Relaxed structures: ZrTi2N3

In ZrTi2N3, one N atom in 24 (site 2 of 4) was replaced by C, O or P. All runs used one cell of 48 atoms, in which the atoms and the lattice relaxed.

C substituting for N (site 2 of 4) in ZrTi2N3 (P-3m1), 1 in 24, relaxed in r2SCAN:
{"group": "P3m1", "cell": {"a": 6.167, "c": 15.115}, "sites": [["C", "1a", 0, 0, 0.1588], ["N", "1a", 0, 0, 0.6831], ["N", "1b", "1/3", "2/3", 0.5004], ["N", "1b", "1/3", "2/3", 0.9988], ["N", "1c", "2/3", "1/3", 0.3185], ["N", "1c", "2/3", "1/3", 0.8407], ["N", "3d", 0, 0.5, 0.1588], ["N", "3d", 0.1668, 0.3336, 0.8411], ["N", "3d", 0.1672, 0.3343, 0.3177], ["N", "3d", 0.334, 0.167, 0.5001], ["N", "3d", 0.3347, 0.1674, 0.9993], ["N", "3d", 0.5, 0, 0.6831], ["Ti", "1a", 0, 0, 0.9201], ["Ti", "1b", "1/3", "2/3", 0.2388], ["Ti", "1b", "1/3", "2/3", 0.7614], ["Ti", "1c", "2/3", "1/3", 0.0792], ["Ti", "3d", 0.1647, 0.3294, 0.0798], ["Ti", "3d", 0.3292, 0.1646, 0.2381], ["Ti", "3d", 0.3329, 0.1665, 0.7614], ["Ti", "3d", 0.5003, 0.0006, 0.9199], ["Zr", "1a", 0, 0, 0.4093], ["Zr", "1c", "2/3", "1/3", 0.5912], ["Zr", "3d", 0.0008, 0.5004, 0.4094], ["Zr", "3d", 0.1666, 0.3332, 0.5912]]}

C substituting for N (site 2 of 4) in ZrTi2N3 (P-3m1), 1 in 24, relaxed in PBEsol:
{"group": "P3m1", "cell": {"a": 6.124, "c": 15.009}, "sites": [["C", "1a", 0, 0, 0.1587], ["N", "1a", 0, 0, 0.6835], ["N", "1b", "1/3", "2/3", 0.5004], ["N", "1b", "1/3", "2/3", 0.9988], ["N", "1c", "2/3", "1/3", 0.3179], ["N", "1c", "2/3", "1/3", 0.8409], ["N", "3d", 0.0001, 0.5, 0.1586], ["N", "3d", 0.1668, 0.3335, 0.8413], ["N", "3d", 0.1671, 0.3342, 0.3172], ["N", "3d", 0.3338, 0.1669, 0.5001], ["N", "3d", 0.3345, 0.1672, 0.9994], ["N", "3d", 0.5, 0, 0.6835], ["Ti", "1a", 0, 0, 0.9202], ["Ti", "1b", "1/3", "2/3", 0.2387], ["Ti", "1b", "1/3", "2/3", 0.7615], ["Ti", "1c", "2/3", "1/3", 0.0792], ["Ti", "3d", 0.1653, 0.3306, 0.0795], ["Ti", "3d", 0.3304, 0.1652, 0.2382], ["Ti", "3d", 0.333, 0.1665, 0.7616], ["Ti", "3d", 0.5003, 0.0006, 0.92], ["Zr", "1a", 0, 0, 0.4092], ["Zr", "1c", "2/3", "1/3", 0.5913], ["Zr", "3d", 0.0006, 0.5003, 0.4093], ["Zr", "3d", 0.1666, 0.3332, 0.5913]]}

C substituting for N (site 2 of 4) in ZrTi2N3 (P-3m1), 1 in 24, relaxed in HSE06:
{"group": "P3m1", "cell": {"a": 6.129, "c": 15.036}, "sites": [["C", "1a", 0, 0, 0.1588], ["N", "1a", 0, 0, 0.6837], ["N", "1b", "1/3", "2/3", 0.5004], ["N", "1b", "1/3", "2/3", 0.9988], ["N", "1c", "2/3", "1/3", 0.3179], ["N", "1c", "2/3", "1/3", 0.8408], ["N", "3d", 0.0001, 0.5001, 0.1587], ["N", "3d", 0.1668, 0.3337, 0.8412], ["N", "3d", 0.1672, 0.3344, 0.3171], ["N", "3d", 0.334, 0.167, 0.5001], ["N", "3d", 0.3348, 0.1674, 0.9993], ["N", "3d", 0.5001, 0.0001, 0.6836], ["Ti", "1a", 0, 0, 0.9203], ["Ti", "1b", "1/3", "2/3", 0.2395], ["Ti", "1b", "1/3", "2/3", 0.7615], ["Ti", "1c", "2/3", "1/3", 0.0785], ["Ti", "3d", 0.1644, 0.3288, 0.0798], ["Ti", "3d", 0.3286, 0.1643, 0.238], ["Ti", "3d", 0.3329, 0.1664, 0.7612], ["Ti", "3d", 0.5005, 0.001, 0.9201], ["Zr", "1a", 0, 0, 0.4094], ["Zr", "1c", "2/3", "1/3", 0.591], ["Zr", "3d", 0.0009, 0.5005, 0.4095], ["Zr", "3d", 0.1666, 0.3332, 0.5912]]}

O substituting for N (site 2 of 4) in ZrTi2N3 (P-3m1), 1 in 24, relaxed in r2SCAN:
{"group": "P3m1", "cell": {"a": 6.166, "c": 15.101}, "sites": [["N", "1a", 0, 0, 0.6834], ["N", "1b", "1/3", "2/3", 0.4998], ["N", "1b", "1/3", "2/3", 0.9984], ["N", "1c", "2/3", "1/3", 0.3181], ["N", "1c", "2/3", "1/3", 0.8418], ["N", "3d", 0, 0.5, 0.1586], ["N", "3d", 0.1658, 0.3317, 0.3158], ["N", "3d", 0.1662, 0.3325, 0.8411], ["N", "3d", 0.3313, 0.1657, 0.0008], ["N", "3d", 0.3324, 0.1662, 0.5002], ["N", "3d", 0.5001, 0.0002, 0.6836], ["O", "1a", 0, 0, 0.1585], ["Ti", "1a", 0, 0, 0.9208], ["Ti", "1b", "1/3", "2/3", 0.2389], ["Ti", "1b", "1/3", "2/3", 0.7612], ["Ti", "1c", "2/3", "1/3", 0.0792], ["Ti", "3d", 0.0009, 0.5004, 0.9209], ["Ti", "3d", 0.1741, 0.3481, 0.077], ["Ti", "3d", 0.3339, 0.1669, 0.7608], ["Ti", "3d", 0.3478, 0.1739, 0.241], ["Zr", "1a", 0, 0, 0.4081], ["Zr", "1c", "2/3", "1/3", 0.5915], ["Zr", "3d", 0.1668, 0.3335, 0.5918], ["Zr", "3d", 0.5004, 0.0008, 0.4087]]}

O substituting for N (site 2 of 4) in ZrTi2N3 (P-3m1), 1 in 24, relaxed in PBEsol:
{"group": "P3m1", "cell": {"a": 6.123, "c": 14.992}, "sites": [["N", "1a", 0, 0, 0.6837], ["N", "1b", "1/3", "2/3", 0.4999], ["N", "1b", "1/3", "2/3", 0.9985], ["N", "1c", "2/3", "1/3", 0.3179], ["N", "1c", "2/3", "1/3", 0.8419], ["N", "3d", 0.1658, 0.3315, 0.3155], ["N", "3d", 0.1663, 0.3325, 0.8413], ["N", "3d", 0.3314, 0.1657, 0.0008], ["N", "3d", 0.3326, 0.1663, 0.5002], ["N", "3d", 0.5, 0, 0.1585], ["N", "3d", 0.5001, 0.0002, 0.6838], ["O", "1a", 0, 0, 0.1582], ["Ti", "1a", 0, 0, 0.9208], ["Ti", "1b", "1/3", "2/3", 0.2386], ["Ti", "1b", "1/3", "2/3", 0.7614], ["Ti", "1c", "2/3", "1/3", 0.0793], ["Ti", "3d", 0.0006, 0.5003, 0.9208], ["Ti", "3d", 0.1737, 0.3475, 0.0771], ["Ti", "3d", 0.3339, 0.1669, 0.7611], ["Ti", "3d", 0.3472, 0.1736, 0.2406], ["Zr", "1a", 0, 0, 0.4082], ["Zr", "1c", "2/3", "1/3", 0.5915], ["Zr", "3d", 0.1668, 0.3335, 0.5917], ["Zr", "3d", 0.5002, 0.0004, 0.4087]]}

O substituting for N (site 2 of 4) in ZrTi2N3 (P-3m1), 1 in 24, relaxed in HSE06:
{"group": "P3m1", "cell": {"a": 6.128, "c": 15.026}, "sites": [["N", "1a", 0, 0, 0.6841], ["N", "1b", "1/3", "2/3", 0.4997], ["N", "1b", "1/3", "2/3", 0.9978], ["N", "1c", "2/3", "1/3", 0.3181], ["N", "1c", "2/3", "1/3", 0.8419], ["N", "3d", 0.1658, 0.3316, 0.3152], ["N", "3d", 0.166, 0.332, 0.841], ["N", "3d", 0.3311, 0.1656, 0.0008], ["N", "3d", 0.3321, 0.1661, 0.5002], ["N", "3d", 0.5002, 0.0003, 0.1586], ["N", "3d", 0.5002, 0.0004, 0.6843], ["O", "1a", 0, 0, 0.1582], ["Ti", "1a", 0, 0, 0.921], ["Ti", "1b", "1/3", "2/3", 0.2394], ["Ti", "1b", "1/3", "2/3", 0.761], ["Ti", "1c", "2/3", "1/3", 0.0787], ["Ti", "3d", 0.0031, 0.5015, 0.9216], ["Ti", "3d", 0.1751, 0.3502, 0.0763], ["Ti", "3d", 0.3338, 0.1669, 0.7601], ["Ti", "3d", 0.3486, 0.1743, 0.2415], ["Zr", "1a", 0, 0, 0.408], ["Zr", "1c", "2/3", "1/3", 0.5916], ["Zr", "3d", 0.1668, 0.3335, 0.592], ["Zr", "3d", 0.5007, 0.0013, 0.4085]]}

P substituting for N (site 2 of 4) in ZrTi2N3 (P-3m1), 1 in 24, relaxed in r2SCAN:
{"group": "P3m1", "cell": {"a": 6.215, "c": 15.198}, "sites": [["N", "1a", 0, 0, 0.6827], ["N", "1b", "1/3", "2/3", 0.5018], ["N", "1b", "1/3", "2/3", 0.9918], ["N", "1c", "2/3", "1/3", 0.3256], ["N", "1c", "2/3", "1/3", 0.839], ["N", "3d", 0.0002, 0.5001, 0.1588], ["N", "3d", 0.1657, 0.3313, 0.8389], ["N", "3d", 0.1689, 0.3379, 0.3207], ["N", "3d", 0.3314, 0.1657, 0.5021], ["N", "3d", 0.3369, 0.1684, 0.9967], ["N", "3d", 0.5, 0.0001, 0.6827], ["P", "1a", 0, 0, 0.1593], ["Ti", "1a", 0, 0, 0.9182], ["Ti", "1b", "1/3", "2/3", 0.2411], ["Ti", "1b", "1/3", "2/3", 0.7604], ["Ti", "1c", "2/3", "1/3", 0.0777], ["Ti", "3d", 0.179, 0.3579, 0.0733], ["Ti", "3d", 0.3331, 0.1666, 0.7597], ["Ti", "3d", 0.3593, 0.1797, 0.2449], ["Ti", "3d", 0.5002, 0.0004, 0.9177], ["Zr", "1a", 0, 0, 0.4096], ["Zr", "1c", "2/3", "1/3", 0.5922], ["Zr", "3d", 0.1665, 0.333, 0.5926], ["Zr", "3d", 0.5006, 0.0011, 0.4122]]}

P substituting for N (site 2 of 4) in ZrTi2N3 (P-3m1), 1 in 24, relaxed in PBEsol:
{"group": "P3m1", "cell": {"a": 6.171, "c": 15.088}, "sites": [["N", "1a", 0, 0, 0.6831], ["N", "1b", "1/3", "2/3", 0.502], ["N", "1b", "1/3", "2/3", 0.9914], ["N", "1c", "2/3", "1/3", 0.3255], ["N", "1c", "2/3", "1/3", 0.8392], ["N", "3d", 0.0001, 0.5001, 0.1587], ["N", "3d", 0.1656, 0.3313, 0.8391], ["N", "3d", 0.1684, 0.3369, 0.32], ["N", "3d", 0.3316, 0.1658, 0.5021], ["N", "3d", 0.3363, 0.1682, 0.9971], ["N", "3d", 0.5001, 0.0002, 0.6831], ["P", "1a", 0, 0, 0.159], ["Ti", "1a", 0, 0, 0.9184], ["Ti", "1b", "1/3", "2/3", 0.2406], ["Ti", "1b", "1/3", "2/3", 0.7605], ["Ti", "1c", "2/3", "1/3", 0.0778], ["Ti", "3d", 0.1792, 0.3584, 0.0729], ["Ti", "3d", 0.3332, 0.1666, 0.7599], ["Ti", "3d", 0.3588, 0.1794, 0.2451], ["Ti", "3d", 0.5002, 0.0004, 0.9176], ["Zr", "1a", 0, 0, 0.4098], ["Zr", "1c", "2/3", "1/3", 0.5922], ["Zr", "3d", 0.1665, 0.3331, 0.5926], ["Zr", "3d", 0.5002, 0.0004, 0.4121]]}

P substituting for N (site 2 of 4) in ZrTi2N3 (P-3m1), 1 in 24, relaxed in HSE06:
{"group": "P3m1", "cell": {"a": 6.175, "c": 15.125}, "sites": [["N", "1a", 0, 0, 0.6834], ["N", "1b", "1/3", "2/3", 0.5015], ["N", "1b", "1/3", "2/3", 0.9912], ["N", "1c", "2/3", "1/3", 0.3253], ["N", "1c", "2/3", "1/3", 0.8393], ["N", "3d", 0.1653, 0.3306, 0.8389], ["N", "3d", 0.1688, 0.3377, 0.3199], ["N", "3d", 0.331, 0.1655, 0.5022], ["N", "3d", 0.3367, 0.1683, 0.9968], ["N", "3d", 0.5001, 0.0002, 0.1588], ["N", "3d", 0.5002, 0.0005, 0.6835], ["P", "1a", 0, 0, 0.1588], ["Ti", "1a", 0, 0, 0.9184], ["Ti", "1b", "1/3", "2/3", 0.2415], ["Ti", "1b", "1/3", "2/3", 0.7603], ["Ti", "1c", "2/3", "1/3", 0.0773], ["Ti", "3d", 0.0026, 0.5013, 0.9184], ["Ti", "3d", 0.1802, 0.3603, 0.0726], ["Ti", "3d", 0.3332, 0.1666, 0.759], ["Ti", "3d", 0.3598, 0.1799, 0.2456], ["Zr", "1a", 0, 0, 0.4096], ["Zr", "1c", "2/3", "1/3", 0.5923], ["Zr", "3d", 0.1665, 0.3331, 0.5928], ["Zr", "3d", 0.501, 0.002, 0.412]]}
